Relaxed structures: ZrO2

In ZrO2, every O atom was replaced by S or Se. Each began in the structure of ZrO2, and the atoms and the lattice relaxed within its symmetry.

ZrO2 (P42/nmc), relaxed in vdW-DF-cx (SIESTA):
{"group": "P4_2/nmc", "origin": 2, "cell": {"a": 3.598, "c": 5.189}, "sites": [["O", "4d", 0.25, 0.25, 0.0469], ["Zr", "2b", 0.25, 0.75, 0.75]]}

ZrS2 (P42/nmc), unstable to distortion according to a learned potential, relaxed in vdW-DF-cx (SIESTA):
{"group": "P4_2/nmc", "origin": 2, "cell": {"a": 4.388, "c": 6.335}, "sites": [["S", "4d", 0.25, 0.25, 0.0457], ["Zr", "2b", 0.25, 0.75, 0.75]]}

ZrSe2 (P42/nmc), unstable to distortion according to a learned potential, relaxed in vdW-DF-cx (SIESTA):
{"group": "P4_2/nmc", "origin": 2, "cell": {"a": 4.628, "c": 6.688}, "sites": [["Se", "4d", 0.25, 0.25, 0.0464], ["Zr", "2b", 0.25, 0.75, 0.75]]}
